Relaxed structures: PtAl2

In PtAl2, one Pt atom in 8 was replaced by Co, Pd or Ag. All runs used one cell of 24 atoms, in which the atoms and the lattice relaxed.

PtAl2 (Fm-3m), relaxed in vdW-DF3-opt1 (Quantum ESPRESSO):
{"group": "Fm-3m", "cell": {"a": 5.906}, "sites": [["Al", "8c", 0.25, 0.25, 0.25], ["Pt", "4a", 0, 0, 0]]}

Co substituting for Pt in PtAl2 (Fm-3m), 1 in 8, relaxed in r2SCAN (VASP):
{"group": "Fm-3m", "cell": {"a": 11.732}, "sites": [["Al", "32f", 0.1195, 0.1195, 0.1195], ["Al", "32f", 0.1257, 0.1257, 0.3743], ["Co", "4a", 0, 0, 0], ["Pt", "4b", 0, 0, 0.5], ["Pt", "24d", 0, 0.25, 0.25]]}

Co substituting for Pt in PtAl2 (Fm-3m), 1 in 8, relaxed in PBEsol (VASP):
{"group": "Fm-3m", "cell": {"a": 11.724}, "sites": [["Al", "32f", 0.1196, 0.1196, 0.1196], ["Al", "32f", 0.1257, 0.1257, 0.3743], ["Co", "4a", 0, 0, 0], ["Pt", "4b", 0, 0, 0.5], ["Pt", "24d", 0, 0.25, 0.25]]}

Co substituting for Pt in PtAl2 (Fm-3m), 1 in 8, relaxed in vdW-DF3-opt1 (Quantum ESPRESSO):
{"group": "Fm-3m", "cell": {"a": 11.741}, "sites": [["Al", "32f", 0.1193, 0.1193, 0.1193], ["Al", "32f", 0.1258, 0.1258, 0.3742], ["Co", "4a", 0, 0, 0], ["Pt", "4b", 0, 0, 0.5], ["Pt", "24d", 0, 0.25, 0.25]]}

Pd substituting for Pt in PtAl2 (Fm-3m), 1 in 8, relaxed in r2SCAN (VASP):
{"group": "Fm-3m", "cell": {"a": 11.802}, "sites": [["Al", "32f", 0.1249, 0.1249, 0.3751], ["Al", "32f", 0.1255, 0.1255, 0.1255], ["Pd", "4a", 0, 0, 0], ["Pt", "4b", 0, 0, 0.5], ["Pt", "24d", 0, 0.25, 0.25]]}

Pd substituting for Pt in PtAl2 (Fm-3m), 1 in 8, relaxed in PBEsol (VASP):
{"group": "Fm-3m", "cell": {"a": 11.791}, "sites": [["Al", "32f", 0.1249, 0.1249, 0.3751], ["Al", "32f", 0.1253, 0.1253, 0.1253], ["Pd", "4a", 0, 0, 0], ["Pt", "4b", 0, 0, 0.5], ["Pt", "24d", 0, 0.25, 0.25]]}

Pd substituting for Pt in PtAl2 (Fm-3m), 1 in 8, relaxed in vdW-DF3-opt1 (Quantum ESPRESSO):
{"group": "Fm-3m", "cell": {"a": 11.81}, "sites": [["Al", "32f", 0.1249, 0.1249, 0.3751], ["Al", "32f", 0.1252, 0.1252, 0.1252], ["Pd", "4a", 0, 0, 0], ["Pt", "4b", 0, 0, 0.5], ["Pt", "24d", 0, 0.25, 0.25]]}

Ag substituting for Pt in PtAl2 (Fm-3m), 1 in 8, relaxed in r2SCAN (VASP):
{"group": "Fm-3m", "cell": {"a": 11.839}, "sites": [["Ag", "4a", 0, 0, 0], ["Al", "32f", 0.1245, 0.1245, 0.3755], ["Al", "32f", 0.1285, 0.1285, 0.1285], ["Pt", "4b", 0, 0, 0.5], ["Pt", "24d", 0, 0.25, 0.25]]}

Ag substituting for Pt in PtAl2 (Fm-3m), 1 in 8, relaxed in PBEsol (VASP):
{"group": "Fm-3m", "cell": {"a": 11.826}, "sites": [["Ag", "4a", 0, 0, 0], ["Al", "32f", 0.1245, 0.1245, 0.3755], ["Al", "32f", 0.1282, 0.1282, 0.1282], ["Pt", "4b", 0, 0, 0.5], ["Pt", "24d", 0, 0.25, 0.25]]}

Ag substituting for Pt in PtAl2 (Fm-3m), 1 in 8, relaxed in vdW-DF3-opt1 (Quantum ESPRESSO):
{"group": "Fm-3m", "cell": {"a": 11.848}, "sites": [["Ag", "4a", 0, 0, 0], ["Al", "32f", 0.1245, 0.1245, 0.3755], ["Al", "32f", 0.1282, 0.1282, 0.1282], ["Pt", "4b", 0, 0, 0.5], ["Pt", "24d", 0, 0.25, 0.25]]}
